Relaxed structures: CdHgS2

Biaxial strain was applied to CdHgS2 in the (100) plane. Positive strain is tensile. The atoms and the rest of the lattice relaxed, so that the only stress is the imposed one.

CdHgS2 (I-42d), relaxed in r2SCAN-L (VASP):
{"group": "I-42d", "cell": {"a": 5.934, "c": 11.895}, "sites": [["Cd", "4b", 0, 0, 0.5], ["Hg", "4a", 0, 0, 0], ["S", "8d", 0.2446, 0.75, 0.625]]}

CdHgS2 (I-42d), relaxed in optB88-vdW (SIESTA):
{"group": "I-42d", "cell": {"a": 5.952, "c": 11.978}, "sites": [["Cd", "4b", 0, 0, 0.5], ["Hg", "4a", 0, 0, 0], ["S", "8d", 0.2451, 0.75, 0.625]]}

CdHgS2 (I-42d), +0.5% biaxial strain in the (100) plane, relaxed in HSE06 (our DFT code):
{"group": "I2_12_12_1", "cell": {"a": 5.857, "b": 5.93, "c": 11.883}, "sites": [["Cd", "4c", 0, 0.25, 0.125], ["Hg", "4c", 0, 0.25, 0.625], ["S", "4a", 0.2476, 0, 0.25], ["S", "4b", 0.25, 0.4976, 0]]}

CdHgS2 (I-42d), +0.5% biaxial strain in the (100) plane, relaxed in PBEsol (our DFT code):
{"group": "I2_12_12_1", "cell": {"a": 5.8, "b": 5.874, "c": 11.776}, "sites": [["Cd", "4c", 0, 0.25, 0.125], ["Hg", "4c", 0, 0.25, 0.625], ["S", "4a", 0.2467, 0, 0.25], ["S", "4b", 0.25, 0.4968, 0]]}

CdHgS2 (I-42d), +0.5% biaxial strain in the (100) plane, relaxed in r2SCAN (our DFT code):
{"group": "I2_12_12_1", "cell": {"a": 5.852, "b": 5.927, "c": 11.885}, "sites": [["Cd", "4c", 0, 0.25, 0.125], ["Hg", "4c", 0, 0.25, 0.625], ["S", "4a", 0.2465, 0, 0.25], ["S", "4b", 0.25, 0.4965, 0]]}

CdHgS2 (I-42d), +0.5% biaxial strain in the (100) plane, relaxed in r2SCAN-L (VASP):
{"group": "I2_12_12_1", "cell": {"a": 5.887, "b": 5.963, "c": 11.954}, "sites": [["Cd", "4c", 0, 0.25, 0.1251], ["Hg", "4c", 0, 0.25, 0.6249], ["S", "4a", 0.2446, 0, 0.25], ["S", "4b", 0.25, 0.4945, 0]]}

CdHgS2 (I-42d), +1% biaxial strain in the (100) plane, relaxed in HSE06 (our DFT code):
{"group": "I2_12_12_1", "cell": {"a": 5.814, "b": 5.959, "c": 11.942}, "sites": [["Cd", "4c", 0, 0.25, 0.125], ["Hg", "4c", 0, 0.25, 0.625], ["S", "4a", 0.2476, 0, 0.25], ["S", "4b", 0.25, 0.4977, 0]]}

CdHgS2 (I-42d), +1% biaxial strain in the (100) plane, relaxed in PBEsol (our DFT code):
{"group": "I2_12_12_1", "cell": {"a": 5.756, "b": 5.903, "c": 11.835}, "sites": [["Cd", "4c", 0, 0.25, 0.125], ["Hg", "4c", 0, 0.25, 0.625], ["S", "4a", 0.2467, 0, 0.25], ["S", "4b", 0.25, 0.4968, 0]]}

CdHgS2 (I-42d), +1% biaxial strain in the (100) plane, relaxed in r2SCAN (our DFT code):
{"group": "I2_12_12_1", "cell": {"a": 5.806, "b": 5.956, "c": 11.944}, "sites": [["Cd", "4c", 0, 0.25, 0.125], ["Hg", "4c", 0, 0.25, 0.625], ["S", "4a", 0.2464, 0, 0.25], ["S", "4b", 0.25, 0.4965, 0]]}

CdHgS2 (I-42d), +1% biaxial strain in the (100) plane, relaxed in r2SCAN-L (VASP):
{"group": "I2_12_12_1", "cell": {"a": 5.84, "b": 5.993, "c": 12.014}, "sites": [["Cd", "4c", 0, 0.25, 0.1252], ["Hg", "4c", 0, 0.25, 0.6249], ["S", "4a", 0.2447, 0, 0.25], ["S", "4b", 0.25, 0.4944, 0]]}

CdHgS2 (I-42d), +1.5% biaxial strain in the (100) plane, relaxed in HSE06 (our DFT code):
{"group": "I2_12_12_1", "cell": {"a": 5.77, "b": 5.989, "c": 12.001}, "sites": [["Cd", "4c", 0, 0.25, 0.125], ["Hg", "4c", 0, 0.25, 0.625], ["S", "4a", 0.2476, 0, 0.25], ["S", "4b", 0.25, 0.4977, 0]]}

CdHgS2 (I-42d), +1.5% biaxial strain in the (100) plane, relaxed in PBEsol (our DFT code):
{"group": "I2_12_12_1", "cell": {"a": 5.711, "b": 5.932, "c": 11.893}, "sites": [["Cd", "4c", 0, 0.25, 0.125], ["Hg", "4c", 0, 0.25, 0.625], ["S", "4a", 0.2467, 0, 0.25], ["S", "4b", 0.25, 0.4969, 0]]}

CdHgS2 (I-42d), +1.5% biaxial strain in the (100) plane, relaxed in r2SCAN (our DFT code):
{"group": "I2_12_12_1", "cell": {"a": 5.76, "b": 5.986, "c": 12.003}, "sites": [["Cd", "4c", 0, 0.25, 0.1251], ["Hg", "4c", 0, 0.25, 0.6249], ["S", "4a", 0.2464, 0, 0.25], ["S", "4b", 0.25, 0.4964, 0]]}

CdHgS2 (I-42d), +1.5% biaxial strain in the (100) plane, relaxed in r2SCAN-L (VASP):
{"group": "I2_12_12_1", "cell": {"a": 5.792, "b": 6.023, "c": 12.073}, "sites": [["Cd", "4c", 0, 0.25, 0.1252], ["Hg", "4c", 0, 0.25, 0.6248], ["S", "4a", 0.2446, 0, 0.25], ["S", "4b", 0.25, 0.4944, 0]]}

CdHgS2 (I-42d), +1.5% biaxial strain in the (100) plane, relaxed in optB88-vdW (SIESTA):
{"group": "I2_12_12_1", "cell": {"a": 5.806, "b": 6.042, "c": 12.155}, "sites": [["Cd", "4c", 0, 0.25, 0.1251], ["Hg", "4c", 0, 0.25, 0.6249], ["S", "4a", 0.245, 0, 0.25], ["S", "4b", 0.25, 0.4951, 0]]}

CdHgS2 (I-42d), +1.5% biaxial strain in the (100) plane, other dimensions held, relaxed in HSE06 (our DFT code):
{"group": "I2_12_12_1", "cell": {"a": 5.9, "b": 5.989, "c": 12.001}, "sites": [["Cd", "4c", 0, 0.25, 0.125], ["Hg", "4c", 0, 0.25, 0.625], ["S", "4a", 0.2477, 0, 0.25], ["S", "4b", 0.25, 0.4978, 0]]}

CdHgS2 (I-42d), +1.5% biaxial strain in the (100) plane, other dimensions held, relaxed in PBEsol (our DFT code):
{"group": "I2_12_12_1", "cell": {"a": 5.845, "b": 5.932, "c": 11.893}, "sites": [["Cd", "4c", 0, 0.25, 0.125], ["Hg", "4c", 0, 0.25, 0.625], ["S", "4a", 0.2468, 0, 0.25], ["S", "4b", 0.25, 0.4969, 0]]}

CdHgS2 (I-42d), +1.5% biaxial strain in the (100) plane, other dimensions held, relaxed in r2SCAN (our DFT code):
{"group": "I2_12_12_1", "cell": {"a": 5.897, "b": 5.986, "c": 12.003}, "sites": [["Cd", "4c", 0, 0.25, 0.125], ["Hg", "4c", 0, 0.25, 0.625], ["S", "4a", 0.2464, 0, 0.25], ["S", "4b", 0.25, 0.4964, 0]]}

CdHgS2 (I-42d), +1.5% biaxial strain in the (100) plane, other dimensions held, relaxed in r2SCAN-L (VASP):
{"group": "I2_12_12_1", "cell": {"a": 5.934, "b": 6.023, "c": 12.073}, "sites": [["Cd", "4c", 0, 0.25, 0.1251], ["Hg", "4c", 0, 0.25, 0.6249], ["S", "4a", 0.2445, 0, 0.25], ["S", "4b", 0.25, 0.4944, 0]]}
